Relaxed structures: HfNiP

Films of HfNiP with (11-20) faces were cut to different thicknesses. Each has the bulk's composition, and bare surfaces. Indices refer to the conventional cell of the ordered crystal (P63/mmc). The in-plane lattice was held at the bulk's, and all atoms relaxed.

HfNiP (P63/mmc), relaxed in r2SCAN (VASP):
{"group": "P6_3/mmc", "cell": {"a": 3.699, "c": 7.216}, "sites": [["Hf", "2a", 0, 0, 0], ["Ni", "2c", "1/3", "2/3", 0.25], ["P", "2d", "1/3", "2/3", 0.75]]}

HfNiP (P63/mmc), relaxed in PBEsol (Quantum ESPRESSO):
{"group": "P6_3/mmc", "cell": {"a": 3.699, "c": 7.139}, "sites": [["Hf", "2a", 0, 0, 0], ["Ni", "2c", "1/3", "2/3", 0.25], ["P", "2d", "1/3", "2/3", 0.75]]}

The (11-20) surface of HfNiP (P63/mmc), 3.7 Å film, relaxed in r2SCAN (VASP):
12
Lattice="7.216 0 0 0 6.4076 0 0 0 14.849" pbc="T T F"
Ni 5.412 1.046 6.392
P 1.804 1.256 6.361
P 5.412 5.152 6.361
Ni 1.804 5.361 6.392
Hf 0 3.204 6.992
Hf 3.608 3.204 6.992
Hf 0 0 7.857
Hf 3.608 0 7.857
P 5.412 1.948 8.488
Ni 1.804 2.158 8.457
Ni 5.412 4.25 8.457
P 1.804 4.46 8.488

The (11-20) surface of HfNiP (P63/mmc), 3.7 Å film, relaxed in PBEsol (Quantum ESPRESSO):
12
Lattice="7.139 0 0 0 6.4069 0 0 0 14.849" pbc="T T F"
Ni 5.354 1.063 6.398
P 1.785 1.24 6.359
P 5.354 5.167 6.359
Ni 1.785 5.344 6.398
Hf 0 3.203 6.971
Hf 3.569 3.203 6.971
Hf 0 0 7.878
Hf 3.569 0 7.878
P 5.354 1.963 8.49
Ni 1.785 2.14 8.451
Ni 5.354 4.267 8.451
P 1.785 4.443 8.49

The (11-20) surface of HfNiP (P63/mmc), 5.5 Å film, relaxed in r2SCAN (VASP):
18
Lattice="7.216 0 0 0 6.4076 0 0 0 16.6979" pbc="T T F"
P 1.804 1.207 6.312
P 5.412 5.201 6.312
Ni 5.412 1.001 6.522
Ni 1.804 5.407 6.522
Hf 0 3.204 6.736
Hf 3.608 3.204 6.736
Hf 0 0 8.349
Hf 3.608 0 8.349
Ni 1.804 2.058 8.349
P 5.412 2.125 8.349
P 1.804 4.282 8.349
Ni 5.412 4.349 8.349
Hf 0 3.204 9.962
Hf 3.608 3.204 9.962
Ni 5.412 1.001 10.176
Ni 1.804 5.407 10.176
P 1.804 1.207 10.386
P 5.412 5.201 10.386

The (11-20) surface of HfNiP (P63/mmc), 5.5 Å film, relaxed in PBEsol (Quantum ESPRESSO):
18
Lattice="7.139 0 0 0 6.4069 0 0 0 16.6979" pbc="T T F"
P 1.785 1.2 6.314
P 5.354 5.207 6.314
Ni 5.354 1.003 6.521
Ni 1.785 5.404 6.521
Hf 0 3.203 6.73
Hf 3.569 3.203 6.73
Hf 0 0 8.349
Hf 3.569 0 8.349
Ni 1.785 2.045 8.349
P 5.354 2.135 8.349
P 1.785 4.272 8.349
Ni 5.354 4.361 8.349
Hf 0 3.203 9.968
Hf 3.569 3.203 9.968
Ni 5.354 1.003 10.177
Ni 1.785 5.404 10.177
P 1.785 1.2 10.384
P 5.354 5.207 10.384

The (11-20) surface of HfNiP (P63/mmc), 7.4 Å film, relaxed in r2SCAN (VASP):
24
Lattice="7.216 0 0 0 6.4076 0 0 0 18.5469" pbc="T T F"
P 1.804 1.232 6.394
P 5.412 5.175 6.394
Ni 5.412 0.979 6.479
Ni 1.804 5.428 6.479
Hf 0 3.204 6.757
Hf 3.608 3.204 6.757
Hf 0 0 8.32
Hf 3.608 0 8.32
P 5.412 2.141 8.293
P 1.804 4.266 8.293
Ni 1.804 2.11 8.437
Ni 5.412 4.297 8.437
Ni 5.412 1.093 10.11
Ni 1.804 5.314 10.11
Hf 0 3.204 10.227
Hf 3.608 3.204 10.227
P 1.804 1.062 10.254
P 5.412 5.345 10.254
Hf 0 0 11.79
Hf 3.608 0 11.79
Ni 1.804 2.224 12.067
Ni 5.412 4.183 12.067
P 5.412 1.971 12.153
P 1.804 4.436 12.153

The (11-20) surface of HfNiP (P63/mmc), 7.4 Å film, relaxed in PBEsol (Quantum ESPRESSO):
24
Lattice="7.139 0 0 0 6.4069 0 0 0 18.5469" pbc="T T F"
P 1.785 1.222 6.4
P 5.354 5.185 6.4
Ni 5.354 0.989 6.475
Ni 1.785 5.418 6.475
Hf 0 3.203 6.744
Hf 3.569 3.203 6.744
Hf 0 0 8.308
Hf 3.569 0 8.308
P 5.354 2.146 8.298
P 1.785 4.261 8.298
Ni 1.785 2.108 8.435
Ni 5.354 4.299 8.435
Ni 5.354 1.095 10.111
Ni 1.785 5.311 10.111
P 1.785 1.058 10.249
Hf 0 3.203 10.239
Hf 3.569 3.203 10.239
P 5.354 5.349 10.249
Hf 0 0 11.803
Hf 3.569 0 11.803
P 5.354 1.982 12.147
Ni 1.785 2.215 12.072
Ni 5.354 4.192 12.072
P 1.785 4.425 12.147
